Crystal record: Hg5Se4Te (Imm2)

Hg5Se4Te was derived from Cd5Se4Te (Imm2; itself made from CdSe by substitution) by replacing Cd by Hg.

VASP relaxed the cell in PBEsol, with PBE PAW potentials (Se, Te, Hg), a 450 eV cutoff, Gaussian smearing of 0.02 eV. A copy was also relaxed with the machine-learned potential PET-OMAD-S.

Computing times, on virtual CPUs of a shared server
Method | k-points | One run
PBEsol (VASP) | 6×6×6 | not given
r2SCAN+D3(BJ) (GPAW) | 6×6×6 | 43 min on 8 CPUs
HSE06 (VASP) | 3×3×3 | not given
PET-OMAD-S | n/a | under 1 s on 1 CPU
One run is the wall time to compute the 10-atom cell from scratch, at fixed geometry with those k-points, plus any analysis of its bands, orbitals and charges, which differs between methods.

Method | Formation energy (eV/atom) | Volume per atom (Å³) | Bulk modulus (GPa) | Highest TO phonon at Γ (cm⁻¹)
PBEsol | −0.184 | 30.06 | n/a | n/a
PET-OMAD-S | −0.183 | 29.91 | 46 | 172

It has no band gap in PBEsol. Local-orbital optB88-vdW in the program CP2K disagrees on the volume per atom, giving 32.32 Å³.

At 0 K, local-orbital optB88-vdW in the program CP2K finds a vibration that is very soft or unstable.

The crystal is orthorhombic, Imm2 (No. 44), with a = 4.404 Å, b = 21.992 Å, c = 6.207 Å. Its sites are Se 4d (0, 0.1029, 0.252), 4d (0, 0.2968, 0.248); Hg 2a (0, 0, 0.027), 4d (0, 0.3947, 0.997), 4d (0, 0.1985, 0.989); Te 2b (0, 1/2, 0.250).